Relaxed structures: Eu2O2S

In Eu2O2S, a fraction x of the S atoms was replaced by Se. Every composition used one cell of 10 atoms with 2 of these sites, and the atoms and the lattice relaxed.

Eu2O2S (P-3m1), spin-polarized, relaxed in HSE06:
{"group": "P-3m1", "cell": {"a": 3.871, "c": 6.681}, "sites": [["Eu", "2d", "1/3", "2/3", 0.7184], ["O", "2d", "1/3", "2/3", 0.3715], ["S", "1a", 0, 0, 0]]}

Eu4O4SeS (C2/m), spin-polarized, relaxed in r2SCAN:
{"group": "C2/m", "cell": {"a": 15.311, "b": 3.899, "c": 6.762, "beta": 116.18}, "sites": [["Eu", "4i", 0.1433, 0, 0.8076], ["Eu", "4i", 0.144, 0.5, 0.3134], ["O", "4i", 0.1861, 0.5, 0.0198], ["O", "4i", 0.1866, 0, 0.5198], ["S", "2d", 0, 0.5, 0.5], ["Se", "2a", 0, 0, 0]]}

Eu4O4SeS (C2/m), spin-polarized, relaxed in HSE06:
{"group": "C2/m", "cell": {"a": 15.155, "b": 3.891, "c": 6.739, "beta": 116.4}, "sites": [["Eu", "4i", 0.1426, 0, 0.4779], ["Eu", "4i", 0.1432, 0.5, 0.9745], ["O", "4i", 0.1868, 0, 0.8535], ["O", "4i", 0.1868, 0.5, 0.3534], ["S", "2d", 0, 0.5, 0.5], ["Se", "2a", 0, 0, 0]]}

Eu2O2Se (P-3m1), spin-polarized, relaxed in HSE06:
{"group": "P-3m1", "cell": {"a": 3.909, "c": 6.893}, "sites": [["Eu", "2d", "1/3", "2/3", 0.29], ["O", "2d", "1/3", "2/3", 0.6245], ["Se", "1a", 0, 0, 0]]}
